Relaxed structures: Ag2CuSn

The amount of Pb in strained Ag2CuSn was varied, by putting it in place of one Ag atom (11-fold site) in cells of 32, 16 and 8 atoms. In each cell the atoms and the lattice normal to the strained plane relaxed.

Ag2CuSn (P21/m), under -1.2% of biaxial strain in the (001) plane (on the ordered crystal's own axes), relaxed in PBE (VASP):
{"group": "P2_1/m", "cell": {"a": 4.907, "b": 4.604, "c": 6.312, "beta": 90.12}, "sites": [["Ag", "2e", 0.1855, 0.25, 0.9999], ["Ag", "2e", 0.3142, 0.75, 0.2658], ["Cu", "2e", 0.1597, 0.25, 0.5022], ["Sn", "2e", 0.3097, 0.75, 0.7295]]}

Pb substituting for Ag (11-fold site) in Ag2CuSn (P21/m), under -1.2% of biaxial strain in the (001) plane (on the ordered crystal's own axes), 6.25% Pb, relaxed in PBE (VASP):
32
Lattice="0 9.2089 0 -4.8664 -4.6044 6.4718 4.9474 4.6044 6.5698" pbc="T T T"
Cu -0.872 1.151 2.91
Cu 0.718 3.466 2.935
Cu 0.718 8.045 2.935
Cu -0.774 5.756 3.173
Sn -1.391 -1.144 4.651
Sn -1.391 3.446 4.651
Ag -3.354 5.756 4.731
Ag 1.551 5.756 4.741
Ag -3.137 1.151 4.775
Pb 1.361 10.36 4.775
Sn 3.493 3.53 4.901
Sn 3.493 7.981 4.901
Ag -0.916 5.756 6.389
Ag -3.849 -1.117 6.457
Ag -3.849 3.419 6.457
Ag 0.866 3.53 6.63
Ag 4.025 5.756 6.617
Ag 0.866 7.981 6.63
Ag 4.154 10.36 6.576
Ag -0.927 1.151 6.768
Sn -3.32 5.756 8.057
Ag 3.321 3.414 8.194
Ag 3.321 8.097 8.194
Sn -3.279 1.151 8.284
Ag -1.472 -1.268 8.445
Ag -1.472 3.57 8.445
Sn 1.434 5.756 8.364
Sn 1.552 10.36 8.384
Cu -0.741 1.151 9.801
Cu 0.899 3.476 9.885
Cu 0.899 8.035 9.885
Cu -0.631 5.756 10.126

Pb substituting for Ag (11-fold site) in Ag2CuSn (P21/m), under -1.2% of biaxial strain in the (001) plane (on the ordered crystal's own axes), 12.5% Pb, relaxed in PBE (VASP):
16
Lattice="-4.899 4.6044 -0.1179 4.899 4.6044 0.1179 -0.1152 -4.6044 -6.7406" pbc="T T T"
Ag -0.992 -3.453 -6.698
Ag 0.807 -1.178 -6.616
Ag 0.807 3.48 -6.616
Ag -1.019 1.151 -6.54
Sn -3.508 1.151 -5.102
Ag -1.719 -1.117 -4.885
Ag -1.719 3.419 -4.885
Sn 1.47 1.151 -4.826
Cu 0.627 -1.116 -3.627
Cu 0.627 3.418 -3.627
Cu -0.928 5.756 -3.578
Cu -0.789 1.151 -3.349
Ag 1.532 1.151 -1.791
Sn -1.343 3.564 -1.796
Pb 1.439 5.756 -1.79
Sn 3.556 3.343 -1.679

Pb substituting for Ag (11-fold site) in Ag2CuSn (P21/m), under -1.2% of biaxial strain in the (001) plane (on the ordered crystal's own axes), 25% Pb, relaxed in PBE (VASP):
8
Lattice="0 -4.6044 0 -4.9077 0 0.4824 0.6458 0 -7.2315" pbc="T T T"
Ag -0.422 -3.453 -6.887
Ag -3.672 -1.151 -6.467
Ag -1.086 -1.151 -5.226
Sn -2.792 -3.453 -4.818
Cu -0.198 -3.453 -3.995
Cu -3.657 -1.151 -3.369
Sn -1.067 -1.151 -2.196
Pb -3.508 -3.453 -1.269
